Relaxed structures: KZrTe2

In KZrTe2, one Te atom in 14 (site 2 of 2) was replaced by Br or Sb. All runs used one cell of 28 atoms, in which the atoms and the lattice relaxed.

KZrTe2 (R3m), relaxed in HSEsol:
{"group": "R3m", "cell": {"a": 4.057, "c": 25.376}, "sites": [["K", "3a", 0, 0, 0], ["Te", "3a", 0, 0, 0.5697], ["Te", "3a", 0, 0, 0.7665], ["Zr", "3a", 0, 0, 0.1682]]}

Br substituting for Te (site 2 of 2) in KZrTe2 (R3m), 1 in 14, relaxed in r2SCAN (doubtful: the cells may differ in a second way, such as a distortion that only some of them made, so their differences needn't come from the stated change):
{"group": "R3", "cell": {"a": 10.991, "c": 25.34}, "sites": [["Br", "3a", 0, 0, 0.7734], ["K", "3a", 0, 0, 0.9932], ["K", "9b", 0.0479, 0.2284, 0.6672], ["K", "9b", 0.1426, 0.7222, 0.0021], ["Te", "3a", 0, 0, 0.563], ["Te", "9b", 0.0511, 0.2318, 0.2437], ["Te", "9b", 0.0554, 0.2397, 0.4341], ["Te", "9b", 0.1457, 0.7163, 0.5632], ["Te", "9b", 0.1507, 0.7159, 0.7629], ["Zr", "3a", 0, 0, 0.1689], ["Zr", "9b", 0.0561, 0.449, 0.5034], ["Zr", "9b", 0.1413, 0.7388, 0.1677]]}

Br substituting for Te (site 2 of 2) in KZrTe2 (R3m), 1 in 14, relaxed in PBEsol (doubtful: the cells may differ in a second way, such as a distortion that only some of them made, so their differences needn't come from the stated change):
{"group": "R3", "cell": {"a": 10.719, "c": 25.362}, "sites": [["Br", "3a", 0, 0, 0.2209], ["K", "3a", 0, 0, 0.0056], ["K", "9b", 0.0552, 0.8107, 0.6647], ["K", "9b", 0.1508, 0.4384, 0.0006], ["Te", "3a", 0, 0, 0.4385], ["Te", "9b", 0.0497, 0.8142, 0.1007], ["Te", "9b", 0.0516, 0.8183, 0.9052], ["Te", "9b", 0.1475, 0.4283, 0.2327], ["Te", "9b", 0.1529, 0.434, 0.4242], ["Zr", "3a", 0, 0, 0.8317], ["Zr", "9b", 0.0623, 0.7973, 0.4994], ["Zr", "9b", 0.1197, 0.3932, 0.8301]]}

Br substituting for Te (site 2 of 2) in KZrTe2 (R3m), 1 in 14, relaxed in HSE06 (doubtful: the cells may differ in a second way, such as a distortion that only some of them made, so their differences needn't come from the stated change):
{"group": "R3", "cell": {"a": 10.929, "c": 25.422}, "sites": [["Br", "3a", 0, 0, 0.2262], ["K", "3a", 0, 0, 0.0101], ["K", "9b", 0.0543, 0.8097, 0.6629], ["K", "9b", 0.1528, 0.4392, 0], ["Te", "3a", 0, 0, 0.4394], ["Te", "9b", 0.0472, 0.8202, 0.9053], ["Te", "9b", 0.0533, 0.8136, 0.106], ["Te", "9b", 0.1502, 0.4249, 0.2296], ["Te", "9b", 0.154, 0.4395, 0.4215], ["Zr", "3a", 0, 0, 0.8311], ["Zr", "9b", 0.0586, 0.5853, 0.1654], ["Zr", "9b", 0.1185, 0.382, 0.8301]]}

Br substituting for Te (site 2 of 2) in KZrTe2 (R3m), 1 in 14, relaxed in HSEsol (doubtful: the cells may differ in a second way, such as a distortion that only some of them made, so their differences needn't come from the stated change):
{"group": "R3", "cell": {"a": 10.792, "c": 25.181}, "sites": [["Br", "3a", 0, 0, 0.7764], ["K", "3a", 0, 0, 0.99], ["K", "9b", 0.0461, 0.2268, 0.6665], ["K", "9b", 0.1431, 0.721, 0.0036], ["Te", "3a", 0, 0, 0.5604], ["Te", "9b", 0.0478, 0.2273, 0.2452], ["Te", "9b", 0.0592, 0.2422, 0.4367], ["Te", "9b", 0.1476, 0.7212, 0.5616], ["Te", "9b", 0.1539, 0.7142, 0.7605], ["Zr", "3a", 0, 0, 0.1687], ["Zr", "9b", 0.05, 0.4539, 0.5032], ["Zr", "9b", 0.1384, 0.7468, 0.1677]]}

Sb substituting for Te (site 2 of 2) in KZrTe2 (R3m), 1 in 14, relaxed in r2SCAN:
{"group": "R3", "cell": {"a": 11.018, "c": 25.391}, "sites": [["K", "3a", 0, 0, 0.0007], ["K", "9b", 0.047, 0.2387, 0.6668], ["K", "9b", 0.1422, 0.7124, 0.9998], ["Sb", "3a", 0, 0, 0.7649], ["Te", "3a", 0, 0, 0.5705], ["Te", "9b", 0.046, 0.2389, 0.2348], ["Te", "9b", 0.0467, 0.2387, 0.434], ["Te", "9b", 0.1415, 0.7127, 0.7674], ["Te", "9b", 0.144, 0.7163, 0.5701], ["Zr", "3a", 0, 0, 0.1689], ["Zr", "9b", 0.0502, 0.2293, 0.834], ["Zr", "9b", 0.1442, 0.711, 0.1684]]}

Sb substituting for Te (site 2 of 2) in KZrTe2 (R3m), 1 in 14, relaxed in PBEsol:
{"group": "R3", "cell": {"a": 10.747, "c": 25.406}, "sites": [["K", "3a", 0, 0, 0.9994], ["K", "9b", 0.0458, 0.8088, 0.6667], ["K", "9b", 0.1421, 0.428, 0.9999], ["Sb", "3a", 0, 0, 0.2355], ["Te", "3a", 0, 0, 0.4294], ["Te", "9b", 0.0466, 0.8084, 0.8998], ["Te", "9b", 0.0485, 0.8094, 0.0963], ["Te", "9b", 0.1402, 0.428, 0.431], ["Te", "9b", 0.1422, 0.4279, 0.2334], ["Zr", "3a", 0, 0, 0.8314], ["Zr", "9b", 0.047, 0.8114, 0.4983], ["Zr", "9b", 0.1506, 0.4361, 0.8324]]}

Sb substituting for Te (site 2 of 2) in KZrTe2 (R3m), 1 in 14, relaxed in HSE06:
{"group": "R3", "cell": {"a": 10.924, "c": 25.516}, "sites": [["K", "3a", 0, 0, 0.999], ["K", "9b", 0.045, 0.8084, 0.6671], ["K", "9b", 0.1408, 0.4268, 0.9995], ["Sb", "3a", 0, 0, 0.2354], ["Te", "3a", 0, 0, 0.4279], ["Te", "9b", 0.0436, 0.8062, 0.8987], ["Te", "9b", 0.0523, 0.8125, 0.0966], ["Te", "9b", 0.1385, 0.4269, 0.2325], ["Te", "9b", 0.1401, 0.427, 0.4331], ["Zr", "3a", 0, 0, 0.8311], ["Zr", "9b", 0.0392, 0.8125, 0.4983], ["Zr", "9b", 0.1585, 0.4373, 0.8328]]}

Sb substituting for Te (site 2 of 2) in KZrTe2 (R3m), 1 in 14, relaxed in HSEsol:
{"group": "R3", "cell": {"a": 10.784, "c": 25.295}, "sites": [["K", "3a", 0, 0, 0.999], ["K", "9b", 0.0448, 0.8086, 0.667], ["K", "9b", 0.1407, 0.4274, 0.9998], ["Sb", "3a", 0, 0, 0.2358], ["Te", "3a", 0, 0, 0.4285], ["Te", "9b", 0.0447, 0.807, 0.8995], ["Te", "9b", 0.0514, 0.8126, 0.0957], ["Te", "9b", 0.1385, 0.4276, 0.2327], ["Te", "9b", 0.1402, 0.427, 0.4325], ["Zr", "3a", 0, 0, 0.8311], ["Zr", "9b", 0.0384, 0.8085, 0.4982], ["Zr", "9b", 0.1572, 0.4369, 0.8327]]}
